Orthorhombic Co6HfTiNbSi6 from first principles

Co6HfTiNbSi6 was built from Co6HfZr2Si6 (Fmmm; itself made from Co2ZrSi2 by substitution) by replacing 50% of the Zr by Ti in an ordered pattern, then replacing Zr by Nb.

Method
We optimised the atoms and lattice with plane-wave r2SCAN in our DFT code, keeping the symmetry. For comparison we relaxed it with the hybrid HSE06 (our DFT code) and PBEsol (our DFT code).

Computing times, on virtual CPUs of a shared AMD EPYC server
Method | k-points | One run
r2SCAN (our DFT code) | 7×7×7 | 3 min on 2 CPUs
PBEsol (our DFT code) | 7×7×7 | 3.6 min on 1 CPU
TM (VASP) | 7×7×7 | not given
r2SCAN+rVV10 (our DFT code) | 7×7×7 | 7.1 min on 2 CPUs
HSE06 (our DFT code) | 7×7×7 | 2.8 min on 16 CPUs
One run is the wall time to compute the 15-atom cell from scratch, at fixed geometry with those k-points, plus any analysis of its bands, orbitals and charges, which differs between methods.

The properties listed below are for a state with no moment on Co. HSE06 tends to make a metal's bands too wide and its moments too large, so a GGA is often nearer to measurement. The density of states is a broadened average over interpolated bands, and can be 20% or more from the value at the Fermi level itself.

Structure
The crystal is orthorhombic (Fmm2). Its primitive cell in POSCAR format:
Co6HfTiNbSi6
1.0
5.1506 0 0
-2.5753 -4.7995 0
-2.5753 0 -7.7265
Si Co Ti Nb Hf
6 6 1 1 1
Direct
0.6213 0.242 0.0006
0.3793 0.758 0.0006
0.2879 0.2398 0.336
0.0481 0.7602 0.336
0.9516 0.2397 0.6636
0.712 0.7603 0.6636
0.5841 0.5 0.1682
0.0841 0.5 0.1682
0.2502 0.5 0.5005
0.7502 0.5 0.5005
0.9157 0.5 0.8314
0.4157 0.5 0.8314
0.6651 0 0.3302
0.3344 0 0.6688
0.0003 0 0.0005

Stability
At 0 K, the machine-learned potential PET-OMat-S finds no imaginary vibration in a supercell of 60 atoms.

Properties
Property | r2SCAN | HSE06 | PBEsol
Formation energy (eV/atom) | −0.585 | −0.495 | −0.720
Volume per atom (Å³) | 12.73 | 12.58 | 12.64
Density of states within 0.4 eV of E_F (states/eV per atom) | 0.49 | 0.31 | 0.58

It has no band gap in r2SCAN. It has none in HSE06 either.